Relaxed structures: Ca3PI3

In Ca3PI3, one I atom in 12 was replaced by Se or Te. All runs used one cell of 28 atoms, in which the atoms and the lattice relaxed.

Ca3PI3 (I4132), relaxed in PBEsol (VASP):
{"group": "I4_132", "cell": {"a": 12.186}, "sites": [["Ca", "24g", 0.1081, 0.3581, 0.125], ["I", "24h", 0.1199, 0.1301, 0.625], ["P", "8a", 0.125, 0.125, 0.125]]}

Se substituting for I in Ca3PI3 (I4132), 1 in 12, spin-polarized, relaxed in PBEsol (VASP):
28
Lattice="-6.1534 6.0234 6.1534 6.0487 -6.0179 6.0428 6.1475 6.0124 -6.1475" pbc="T T T"
Se 4.792 4.509 -4.429
Ca 7.419 1.67 -1.574
Ca 4.75 4.343 -1.63
I 4.542 7.554 -1.482
Ca 1.725 1.503 -1.349
Ca 4.358 1.503 1.284
Ca -1.35 1.434 1.531
I 7.596 1.406 1.525
P 1.519 1.515 1.501
Ca 1.281 4.318 1.497
I 4.551 4.596 1.511
I 1.586 7.488 1.474
Ca 1.443 -1.337 1.676
Ca -1.549 7.596 1.73
Ca 1.5 1.337 4.345
I 7.562 -1.417 4.439
Ca -1.583 4.711 4.36
I 4.599 1.6 4.522
I 7.513 4.423 4.488
I 4.522 7.424 4.462
P 1.529 -1.503 4.603
I 1.543 4.515 4.623
P -1.579 7.515 4.599
Ca 4.378 -1.51 4.699
Ca 1.625 -1.497 7.452
P 4.468 -1.503 7.542
I 1.382 1.605 7.602
I -1.569 4.433 7.631

Te substituting for I in Ca3PI3 (I4132), 1 in 12, spin-polarized, relaxed in PBEsol (VASP):
28
Lattice="-6.1589 6.0781 6.1589 6.0382 -6.0746 6.0347 6.1554 6.0711 -6.1554" pbc="T T T"
Te 4.645 4.553 -4.588
Ca 7.414 1.7 -1.595
Ca 4.729 4.369 -1.556
P 7.63 4.553 -1.603
P 4.576 1.508 -1.548
I 4.541 7.631 -1.484
Ca 1.728 1.518 -1.35
Ca 4.367 1.518 1.29
P 1.53 1.527 1.498
I 7.6 1.454 1.509
Ca -1.341 1.627 1.537
Ca 1.292 4.354 1.511
I 1.591 7.554 1.467
I 4.556 4.622 1.553
Ca 1.522 -1.334 1.651
Ca -1.544 7.487 1.741
Ca 1.482 1.335 4.336
I 7.545 -1.449 4.442
Ca -1.57 4.76 4.373
I 4.587 1.581 4.522
I 7.519 4.485 4.468
I 4.511 7.528 4.456
I 1.557 4.557 4.638
Ca 4.345 -1.523 4.712
Ca 1.635 -1.513 7.422
P 4.474 -1.518 7.551
I 1.375 1.586 7.593
I -1.528 4.491 7.637
